Relaxed structures: KGaSi

In KGaSi, every Ga atom was replaced by Al, In or Tl. Each began in the structure of KGaSi, and the atoms and the lattice relaxed within its symmetry.

KGaSi (P-6m2), relaxed in PBEsol+D3(BJ) (GPAW):
{"group": "P-6m2", "cell": {"a": 4.135, "c": 5.2}, "sites": [["Ga", "1d", "1/3", "2/3", 0.5], ["K", "1a", 0, 0, 0], ["Si", "1f", "2/3", "1/3", 0.5]]}

KAlSi (P-6m2), relaxed in PBEsol+D3(BJ) (GPAW):
{"group": "P-6m2", "cell": {"a": 4.188, "c": 5.258}, "sites": [["Al", "1d", "1/3", "2/3", 0.5], ["K", "1a", 0, 0, 0], ["Si", "1f", "2/3", "1/3", 0.5]]}

KInSi (P-6m2), relaxed in PBEsol (VASP) (doubtful: two programs disagree under PBEsol):
{"group": "P-6m2", "cell": {"a": 4.437, "c": 5.433}, "sites": [["In", "1d", "1/3", "2/3", 0.5], ["K", "1a", 0, 0, 0], ["Si", "1f", "2/3", "1/3", 0.5]]}

KInSi (P-6m2), relaxed in PBEsol+D3(BJ) (GPAW):
{"group": "P-6m2", "cell": {"a": 4.391, "c": 5.212}, "sites": [["In", "1d", "1/3", "2/3", 0.5], ["K", "1a", 0, 0, 0], ["Si", "1f", "2/3", "1/3", 0.5]]}

KTlSi (P-6m2), relaxed in PBEsol (VASP):
{"group": "P-6m2", "cell": {"a": 4.498, "c": 5.41}, "sites": [["K", "1a", 0, 0, 0], ["Si", "1f", "2/3", "1/3", 0.5], ["Tl", "1d", "1/3", "2/3", 0.5]]}

KTlSi (P-6m2), relaxed in PBEsol+D3(BJ) (GPAW):
{"group": "P-6m2", "cell": {"a": 4.444, "c": 5.173}, "sites": [["K", "1a", 0, 0, 0], ["Si", "1f", "2/3", "1/3", 0.5], ["Tl", "1d", "1/3", "2/3", 0.5]]}

KInSi (P-6m2), held on the lattice of KGaSi, relaxed in r2SCAN (VASP) (doubtful: two programs disagree under PBEsol):
{"group": "P-6m2", "cell": {"a": 4.147, "c": 5.444}, "sites": [["In", "1d", "1/3", "2/3", 0.5], ["K", "1a", 0, 0, 0], ["Si", "1f", "2/3", "1/3", 0.5]]}

KInSi (P-6m2), held on the lattice of KGaSi, relaxed in PBEsol (VASP) (doubtful: two programs disagree under PBEsol):
{"group": "P-6m2", "cell": {"a": 4.139, "c": 5.376}, "sites": [["In", "1d", "1/3", "2/3", 0.5], ["K", "1a", 0, 0, 0], ["Si", "1f", "2/3", "1/3", 0.5]]}

KInSi (P-6m2), held on the lattice of KGaSi, relaxed in PBEsol+D3(BJ) (GPAW):
{"group": "P-6m2", "cell": {"a": 4.135, "c": 5.201}, "sites": [["In", "1d", "1/3", "2/3", 0.5], ["K", "1a", 0, 0, 0], ["Si", "1f", "2/3", "1/3", 0.5]]}
